Computed properties of Sm2CrMoO8 (I-4m2)

This crystal was built from SmCrO4 (I41/amd) by replacing 50% of the Cr by Mo in an ordered pattern.

PBEsol: plane-wave DFT, gave the structure
HSE06: hybrid DFT, at the PBEsol geometry

Computing times, on virtual CPUs of a shared Intel Xeon server
Method | k-points | One run
PBEsol | 6×6×6 | 89 s on 6 CPUs
HSE12s | 6×6×6 | 12 min on 16 CPUs
HSE06 | 6×6×6 | 9.9 min on 16 CPUs
One run is the wall time to compute the 12-atom cell from scratch, at fixed geometry with those k-points, plus any analysis of its bands, orbitals and charges, which differs between methods.

PBEsol: Without U the 4f levels lie too near the Fermi level. HSE06: An open 4f shell can settle in one of several states, which need not be the lowest. HSE06 tends to make a metal's bands too wide and its moments too large, so a GGA is often nearer to measurement. The density of states is a broadened average over interpolated bands, and can be 20% or more from the value at the Fermi level itself. Bulk Sm2CrMoO8 was computed with parallel spins. At its relaxed geometry under PBEsol, the lower of two antiparallel starts ends within 15 meV per magnetic atom, so the true order is left open.

data_Sm2CrMoO8
_symmetry_space_group_name_H-M 'I-4m2'
_symmetry_Int_Tables_number 119
_cell_length_a 7.372
_cell_length_b 7.372
_cell_length_c 6.472
_cell_angle_alpha 90
_cell_angle_beta 90
_cell_angle_gamma 90
loop_
_atom_site_label
_atom_site_fract_x
_atom_site_fract_y
_atom_site_fract_z
O1 0 0.1861 0.3271
O2 0.3199 0 0.0869
Mo1 0 0 0.5
Cr1 0.5 0 0.25
Sm1 0 0.5 0.25
Sm2 0 0 0

At 0 K, the machine-learned potential MACE-MPA-0 finds no imaginary vibration at the zone centre.

Property | Method and value
Formation energy (eV/atom) | PBEsol gives −2.574
Spin moment per atom (μB) | PBEsol gives 1.00, HSE06 gives 1.00
Volume per atom (Å³) | PBEsol gives 14.66
Density of states within 0.4 eV of E_F (states/eV per atom) | PBEsol gives 1.37, HSE06 gives 0.32

It has no band gap in PBEsol, and the states at the Fermi level are mainly Sm f. It has none in HSE12s or HSE06 either. r2SCAN in a DFT program has no result, as its relaxation didn't settle in 14 steps. PBEsol+DMFT in the program w2dynamics has no result, as its self-consistent loop didn't settle.